Crystal record: LaYCuO4 (Aem2)

The starting structure is that of La2CuO4 (Cmce), with half of the La replaced by Y in one ordered arrangement.

We optimised the atoms and lattice with plane-wave PBE in VASP, keeping the symmetry. For comparison we relaxed it with the machine-learned potential MACE-MPA-0.

Computing times, on virtual CPUs of a shared server
Method | k-points | One run
PBE (VASP) | 6×7×7 | 2.9 min on 8 CPUs
MACE-MPA-0 | n/a | under 1 s on 1 CPU
One run is the wall time to compute the 14-atom cell from scratch, at fixed geometry with those k-points, plus any analysis of its bands, orbitals and charges, which differs between methods.

A machine-learned potential finds that this structure, once disturbed, distorts and gains at least 15 meV per atom. The density of states is a broadened average over interpolated bands, and can be 20% or more from the value at the Fermi level itself.

Method | Formation energy (eV/atom) | Volume per atom (Å³) | Density of states within 0.4 eV of E_F (states/eV per atom)
PBE | −2.587 | 13.30 | 0.16
MACE-MPA-0 | −2.714 | 13.33 | n/a

It has no band gap in PBE, and the states at the Fermi level are mainly Cu d and O p.

At 0 K, MACE-MPA-0 finds it unstable, with imaginary vibration at the zone centre (down to 134i cm⁻¹).

The crystal is orthorhombic (Aem2). Its primitive cell in POSCAR format:
LaYCuO4
1.0
0 -5.6094 0
-6.3257 0 2.6243
-6.3257 0 -2.6243
O Cu Y La
8 2 2 2
Direct
0.5 0.7371 0.7371
0.6551 0.6842 0.1842
0.173 0.803 0.303
0 0.78 0.78
0.5 0.2371 0.2371
0.3449 0.1842 0.6842
0.827 0.303 0.803
0 0.28 0.28
0.7528 0.5056 0.0056
0.2472 0.0056 0.5056
0.7247 0.1352 0.6352
0.2753 0.6352 0.1352
0.7636 0.8549 0.3549
0.2364 0.3549 0.8549